Relaxed structures: Pb5Sn2S7

Films of Pb5Sn2S7 were cut with (001) or (010) faces. Each has the bulk's composition, and bare surfaces. Indices refer to the conventional cell of the ordered crystal (P-1). On the cubic axes of the simpler crystal in which Sn and Pb aren't told apart, (001) is of the type {210} and (010) is of the type {310}. The in-plane lattice was held at the bulk's, and all atoms relaxed.

The (001) surface of Pb5Sn2S7 (P-1), 9.2 Å film, relaxed in PBEsol:
14
Lattice="5.8754 -0.0005 0 -2.9383 6.5397 0 0 0 20.8888" pbc="T T F"
Sn 0.163 2.562 6.673
S 2.833 2.643 6.693
S 0 0.178 7.752
Pb 2.984 0.193 7.838
S -0.02 3.837 8.964
Pb 2.97 4.008 9.011
Pb 0 1.309 10.444
S 2.938 1.309 10.444
Pb -0.033 5.15 11.878
S 2.957 5.321 11.925
S 0 2.441 13.137
Pb 2.891 2.425 13.051
Sn 5.712 0.055 14.216
S 0.104 6.515 14.196

The (010) surface of Pb5Sn2S7 (P-1), 13.0 Å film, relaxed in PBEsol:
28
Lattice="9.2465 -0.0001 0 0 5.8754 0 0 0 25.0984" pbc="T T F"
Pb 1.834 0.087 6.667
S 1.905 2.902 6.686
Sn 4.373 3.024 7.431
S 4.383 5.77 7.399
Pb 7.284 0.049 8.305
S 7.35 2.985 8.571
S 0.824 0.017 9.231
Pb 0.827 2.971 9.26
S 3.842 2.95 10.095
Pb 3.72 0.022 10.191
S 6.512 0.054 10.852
Sn 6.495 2.951 10.999
Pb 9.243 0.004 12.152
S 0.067 2.935 12.162
S 2.707 0.002 12.937
Pb 2.777 2.934 12.947
Sn 5.525 5.862 14.099
S 5.508 2.884 14.247
Pb 8.301 2.916 14.907
S 8.178 5.864 15.004
Pb 1.947 5.842 15.839
S 1.95 2.921 15.867
S 4.67 5.828 16.528
Pb 4.737 2.889 16.794
S 7.637 3.044 17.7
Sn 7.648 5.789 17.667
S 0.869 0.035 18.413
Pb 0.94 2.85 18.431
